Relaxed structures: Fe3Co2Pt3Ni4

One point defect at a time was put into Fe3Co2Pt3Ni4: Co vacancy (next to 4 Fe, 5 Ni and 3 Pt); Ni vacancy (next to 3 Co, 4 Fe, 3 Ni and 2 Pt); Pt vacancy (next to 3 Co, 4 Fe, 1 Ni and 4 Pt). The perfect cell has 24 atoms. Its lattice was held, and the atoms relaxed.

A neutral Co vacancy (next to 4 Fe, 5 Ni and 3 Pt) in Fe3Co2Pt3Ni4 (Pm), 24-atom cell, spin-polarized, relaxed in PBEsol:
23
Lattice="-5.1623 -3.6001 0.0049 -5.1623 3.6001 0.0049 2.5885 0 -7.7282" pbc="T T T"
Co -1.304 -1.8 -6.474
Pt -3.874 -1.8 -6.431
Pt -3.871 1.8 -6.439
Co -1.294 1.8 -6.448
Pt -7.666 -0.004 -5.055
Fe -5.165 0.005 -5.054
Pt -2.503 0.004 -5.06
Fe -0.003 -0.005 -5.059
Ni -3.891 -1.8 -3.77
Ni -6.376 1.8 -3.787
Ni -3.857 1.8 -3.76
Ni -6.375 -1.8 -3.748
Ni -5.137 0.005 -2.577
Ni 0.025 -0.005 -2.582
Fe -7.7 -0.014 -2.542
Fe -2.538 0.014 -2.547
Ni -3.929 -1.8 -1.37
Co -6.443 1.8 -1.36
Ni -3.973 1.8 -1.329
Pt -7.823 -0.019 -0.076
Fe -5.19 -0.03 -0.124
Pt -2.661 0.019 -0.081
Fe -0.028 0.03 -0.129

A neutral Ni vacancy (next to 3 Co, 4 Fe, 3 Ni and 2 Pt) in Fe3Co2Pt3Ni4 (Pm), 24-atom cell, spin-polarized, relaxed in PBEsol:
23
Lattice="-5.1623 -3.6001 0.0049 -5.1623 3.6001 0.0049 2.5885 0 -7.7282" pbc="T T T"
Pt -3.856 -1.8 -6.454
Pt -3.863 1.8 -6.475
Co -1.281 -1.8 -6.418
Co -1.269 1.8 -6.385
Pt -7.681 -0.007 -5.056
Fe -5.166 0.006 -5.058
Pt -2.519 0.007 -5.061
Fe -0.004 -0.006 -5.063
Ni -6.388 -1.8 -3.775
Ni -3.887 -1.8 -3.78
Ni -6.369 1.8 -3.786
Ni -3.885 1.8 -3.738
Ni -5.158 0.006 -2.567
Fe -2.571 0.015 -2.553
Ni 0.004 -0.006 -2.572
Fe -7.733 -0.015 -2.548
Co -6.401 -1.8 -1.35
Ni -3.927 -1.8 -1.35
Co -6.436 1.8 -1.371
Pt -7.842 -0.039 -0.088
Fe -5.161 0.027 -0.132
Pt -2.68 0.039 -0.093
Fe 0.001 -0.027 -0.137

A neutral Pt vacancy (next to 3 Co, 4 Fe, 1 Ni and 4 Pt) in Fe3Co2Pt3Ni4 (Pm), 24-atom cell, spin-polarized, relaxed in PBEsol:
23
Lattice="-5.1623 -3.6001 0.0049 -5.1623 3.6001 0.0049 2.5885 0 -7.7282" pbc="T T T"
Co -1.306 1.8 -6.464
Pt -3.871 -1.8 -6.434
Co -1.286 -1.8 -6.411
Pt -7.719 -0.084 -5.109
Fe 0.017 -0.086 -5.108
Fe -5.145 0.086 -5.103
Pt -2.556 0.084 -5.114
Ni -6.372 -1.8 -3.809
Ni -3.884 -1.8 -3.797
Ni -6.421 1.8 -3.822
Ni -3.9 1.8 -3.76
Fe -7.719 -0.007 -2.558
Ni -5.155 0.006 -2.567
Fe -2.557 0.007 -2.563
Ni 0.007 -0.006 -2.572
Co -6.429 -1.8 -1.353
Co -6.417 1.8 -1.373
Ni -3.937 -1.8 -1.338
Ni -3.893 1.8 -1.302
Fe -5.19 0.079 -0.055
Fe -5.19 3.521 -0.055
Pt -2.609 -0.082 -0.029
Pt -7.772 0.082 -0.024
